Magnetic moments of Rb2MnNiF6 (R3m)

The starting structure is that of Cs2MnNiF6 (R3m), with Cs replaced by Rb.

Method
VASP relaxed the atoms and the lattice in PBE+U, with PBE PAW potentials (F, Mn_pv, Ni_pv, Rb_sv), a 520 eV cutoff, Gaussian smearing of 0.05 eV, U = 3.9 eV on Mn d, U = 6.2 eV on Ni d and 5×5×5 k-points along the computed cell's own vectors. r2SCAN was run once at that geometry, with no U, from the same starting spins. The spins are collinear and spin–orbit coupling is left out, so no moment has an orbital part. An atom's moment is the part within a sphere round it, so the atoms' moments needn't add up to the cell's. In a test, such moments on V to Ni lay typically 0.2 to 0.4 μB from measured ordered moments. In a test, a search of spin orders like the one below ended with antiparallel spins for three in four known antiferromagnets, and with parallel ones for seven in eight ferromagnets.

Computing times, on virtual CPUs of a shared server
Method | k-points | Work | Runs | Total CPU time
PBE+U (VASP) | 5×5×5 | 1 cell of 20 atoms, relaxed | 6 | 4.3 h
r2SCAN (VASP) | 5×5×5 | 1 cell of 20 atoms, fixed geometry | 1 | 2.5 h
A total includes any relaxation, mostly from another method's geometry, and further runs for band edges, spin states, other properties or references, whose cells and meshes can differ.

The PBE+U formation energy is against the pure elements, each relaxed by the same method but with no U on Mn or Ni. It includes the fitted corrections of Wang et al. (2021) that the Materials Project uses: −0.462 eV for each F, −1.668 eV for each Mn and −2.541 eV for each Ni. In a test on known compounds, such values lay typically 0.05 eV per atom from measured enthalpies, and over 0.18 in one case of ten. It doesn't show whether the crystal is stable against other compounds.

Structure
The crystal is trigonal (R3m). Its 20-atom cell in fractional coordinates:
a, b, c = 6.094, 6.094, 10.648 Å; α, β, γ = 106.63°, 90°, 60°
F 0.3913 0.2174 0.3763
F 0.841 0.7677 0.3763
F 0.3913 0.7677 0.3763
F 0.6025 0.7949 0.6335
F 0.1615 0.236 0.6335
F 0.6025 0.236 0.6335
F 0.2117 0.5766 0.8768
F 0.6998 0.0885 0.8768
F 0.2117 0.0885 0.8768
F 0.7967 0.4066 0.118
F 0.2887 0.9146 0.118
F 0.7967 0.9146 0.118
Mn 0.0022 0.9957 0.9935
Mn 0.5917 0.8166 0.2249
Ni 0.499 0.0019 0.5029
Ni 0.4096 0.1809 0.7713
Rb 0.8688 0.2623 0.3935
Rb 0.1303 0.7393 0.609
Rb 0.7169 0.5663 0.8494
Rb 0.286 0.4279 0.1419

Spin moments in μB, in the same order of atoms:
PBE+U: 0.05 0.05 0.05 0.05 0.05 0.05 0.00 0.00 0.00 0.00 0.00 0.00 −4.66 4.65 1.82 1.82 0.00 0.00 0.00 0.00
r2SCAN: 0.07 0.07 0.07 0.08 0.08 0.08 0.01 0.01 0.01 0.01 0.01 0.01 −4.58 4.59 1.74 1.73 0.00 0.00 0.00 0.00

Results
Property | Method and value
Net spin moment of the 20-atom cell | PBE+U gives 4.00 μB, r2SCAN gives 4.01 μB
Formation energy | PBE+U gives −2.831 eV/atom
Volume | PBE+U gives 16.16 Å³ per atom

In PBE+U the state given has antiparallel spins that don't cancel, and a gap at the computed k-points. Its spins started with sizes of 5 μB on Mn and 3 μB on Ni. The crystal was first relaxed from a start with parallel spins, and two other patterns of signs were then tried at that geometry. The lower lay 14 meV per atom of Mn or Ni below the first state, so it was relaxed in its turn and is the one given. The first had parallel spins, with a net moment of 14.00 μB for this cell. An order that wasn't tried may lie lower. The relaxation kept the symmetry of the atoms and their starting spins. Any distortions of under 0.02 Å were then averaged out.